Relaxed structures: Pd6SnTe2

Films of Pd6SnTe2 with (100) faces were cut to different thicknesses. Each has the bulk's composition, and bare surfaces. Indices refer to the conventional cell of the ordered crystal (I4mm). The in-plane lattice was held at the bulk's, and all atoms relaxed.

Pd6SnTe2 (I4mm), relaxed in r2SCAN:
{"group": "I4mm", "cell": {"a": 4.056, "c": 20.777}, "sites": [["Pd", "2a", 0, 0, 0.6989], ["Pd", "2a", 0, 0, 0], ["Pd", "4b", 0, 0.5, 0.0948], ["Pd", "4b", 0, 0.5, 0.4062], ["Sn", "2a", 0, 0, 0.5021], ["Te", "2a", 0, 0, 0.1833], ["Te", "2a", 0, 0, 0.825]]}

Pd6SnTe2 (I4mm), relaxed in PBEsol:
{"group": "I4mm", "cell": {"a": 4.013, "c": 20.61}, "sites": [["Pd", "2a", 0, 0, 0.6986], ["Pd", "2a", 0, 0, 0.9999], ["Pd", "4b", 0, 0.5, 0.0957], ["Pd", "4b", 0, 0.5, 0.4052], ["Sn", "2a", 0, 0, 0.5023], ["Te", "2a", 0, 0, 0.185], ["Te", "2a", 0, 0, 0.8236]]}

The (100) surface of Pd6SnTe2 (I4mm), 4.0 Å film, relaxed in r2SCAN:
18
Lattice="20.7753 0 0 0 4.0563 0 0 0 15.0093" pbc="T T F"
Te 13.826 2.028 5.919
Pd 12.102 0 6.125
Pd 10.242 2.028 6.246
Pd 19.371 0 6.36
Sn 0.229 2.028 6.628
Pd 8.394 0 6.77
Pd 1.894 0 6.894
Te 6.801 2.028 7.033
Pd 14.628 0 7.358
Pd 4.241 2.028 7.651
Te 17.189 0 7.977
Pd 12.282 2.028 8.116
Pd 18.781 2.028 8.239
Sn 10.617 0 8.381
Pd 8.984 2.028 8.649
Pd 20.629 0 8.763
Pd 1.714 2.028 8.884
Te 3.438 0 9.09

The (100) surface of Pd6SnTe2 (I4mm), 4.0 Å film, relaxed in PBEsol:
18
Lattice="20.6095 0 0 0 4.0128 0 0 0 15.0093" pbc="T T F"
Te 13.724 2.006 5.904
Pd 12.001 0 6.112
Pd 10.171 2.006 6.287
Pd 19.198 0 6.359
Sn 0.249 2.006 6.622
Pd 8.311 0 6.797
Pd 1.937 0 6.91
Te 6.722 2.006 7.062
Pd 14.476 0 7.389
Pd 4.172 2.006 7.62
Te 17.027 0 7.947
Pd 12.241 2.006 8.099
Pd 18.615 2.006 8.212
Sn 10.554 0 8.387
Pd 20.476 0 8.722
Pd 8.893 2.006 8.651
Pd 1.696 2.006 8.898
Te 3.419 0 9.105

The (100) surface of Pd6SnTe2 (I4mm), 6.0 Å film, relaxed in r2SCAN:
27
Lattice="20.7753 0 0 0 4.0563 0 0 0 17.0187" pbc="T T F"
Te 6.823 2.028 6.15
Sn 0.162 2.028 6.441
Pd 1.975 0 6.475
Pd 8.359 0 6.528
Pd 19.19 0 6.542
Pd 12.212 0 6.582
Pd 10.223 2.028 6.649
Te 13.961 2.028 6.551
Pd 4.285 2.028 6.82
Pd 0.196 0 8.509
Te 3.845 0 8.509
Sn 10.228 0 8.509
Pd 14.502 0 8.509
Te 17.257 0 8.509
Pd 2.041 2.028 8.509
Pd 8.1 2.028 8.509
Pd 12.21 2.028 8.509
Pd 18.924 2.028 8.509
Pd 4.285 2.028 10.198
Pd 12.212 0 10.436
Pd 10.223 2.028 10.369
Pd 1.975 0 10.544
Pd 8.359 0 10.491
Pd 19.19 0 10.477
Te 13.961 2.028 10.468
Sn 0.162 2.028 10.578
Te 6.823 2.028 10.869

The (100) surface of Pd6SnTe2 (I4mm), 6.0 Å film, relaxed in PBEsol:
27
Lattice="20.6095 0 0 0 4.0128 0 0 0 17.0187" pbc="T T F"
Te 6.718 2.006 6.216
Pd 2.025 0 6.522
Pd 8.268 0 6.54
Sn 0.182 2.006 6.454
Pd 12.12 0 6.595
Pd 19.022 0 6.581
Te 13.867 2.006 6.574
Pd 4.175 2.006 6.733
Pd 10.135 2.006 6.66
Pd 0.217 0 8.509
Te 3.912 0 8.509
Sn 10.144 0 8.509
Pd 14.381 0 8.509
Te 17.097 0 8.509
Pd 2.063 2.006 8.509
Pd 8.033 2.006 8.509
Pd 12.12 2.006 8.509
Pd 18.767 2.006 8.509
Pd 4.175 2.006 10.285
Pd 12.12 0 10.423
Pd 19.022 0 10.437
Pd 10.135 2.006 10.359
Te 13.867 2.006 10.445
Pd 2.025 0 10.496
Pd 8.268 0 10.478
Sn 0.182 2.006 10.564
Te 6.718 2.006 10.803

The (100) surface of Pd6SnTe2 (I4mm), 8.0 Å film, relaxed in r2SCAN:
36
Lattice="20.7753 0 0 0 4.0563 0 0 0 19.028" pbc="T T F"
Te 13.798 2.028 5.966
Pd 12.109 0 6.247
Te 6.629 2.028 6.341
Pd 10.123 2.028 6.528
Pd 8.205 0 6.553
Pd 19.522 0 6.555
Sn 0.41 2.028 6.713
Pd 2.076 0 6.972
Pd 4.194 2.028 7.235
Pd 14.58 0 7.904
Te 17.27 0 8.084
Pd 12.384 2.028 8.162
Sn 10.264 0 8.289
Pd 18.901 2.028 8.455
Pd 8.124 2.028 8.564
Pd 0.065 0 8.904
Te 3.916 0 9.003
Pd 2.015 2.028 8.962
Te 14.303 2.028 10.025
Pd 12.402 0 10.066
Pd 10.452 2.028 10.124
Pd 18.512 0 10.464
Pd 8.513 0 10.573
Sn 20.652 2.028 10.739
Pd 1.996 0 10.866
Te 6.882 2.028 10.944
Pd 4.193 2.028 11.124
Pd 14.582 0 11.793
Pd 12.464 2.028 12.056
Sn 10.798 0 12.315
Pd 20.511 0 12.5
Pd 9.135 2.028 12.473
Pd 18.592 2.028 12.475
Te 17.017 0 12.687
Pd 1.722 2.028 12.781
Te 3.411 0 13.062

The (100) surface of Pd6SnTe2 (I4mm), 8.0 Å film, relaxed in PBEsol:
36
Lattice="20.6095 0 0 0 4.0128 0 0 0 19.028" pbc="T T F"
Te 13.707 2.006 6.003
Pd 12.027 0 6.284
Te 6.564 2.006 6.415
Pd 8.139 0 6.583
Pd 19.315 0 6.581
Pd 10.051 2.006 6.552
Sn 0.4 2.006 6.716
Pd 2.091 0 6.992
Pd 4.127 2.006 7.212
Pd 14.452 0 7.92
Te 17.093 0 8.119
Pd 12.295 2.006 8.188
Sn 10.188 0 8.318
Pd 18.728 2.006 8.454
Pd 8.072 2.006 8.587
Pd 0.074 0 8.878
Te 3.929 0 9.02
Pd 2.021 2.006 8.958
Te 14.234 2.006 10.008
Pd 12.326 0 10.07
Pd 10.379 2.006 10.15
Pd 18.376 0 10.441
Pd 8.423 0 10.574
Sn 20.492 2.006 10.71
Pd 1.99 0 10.84
Te 6.788 2.006 10.909
Pd 4.147 2.006 11.108
Pd 14.432 0 11.816
Pd 12.396 2.006 12.036
Sn 10.705 0 12.312
Pd 9.01 2.006 12.447
Pd 18.443 2.006 12.445
Pd 20.356 0 12.476
Te 16.869 0 12.613
Pd 1.723 2.006 12.744
Te 3.402 0 13.025
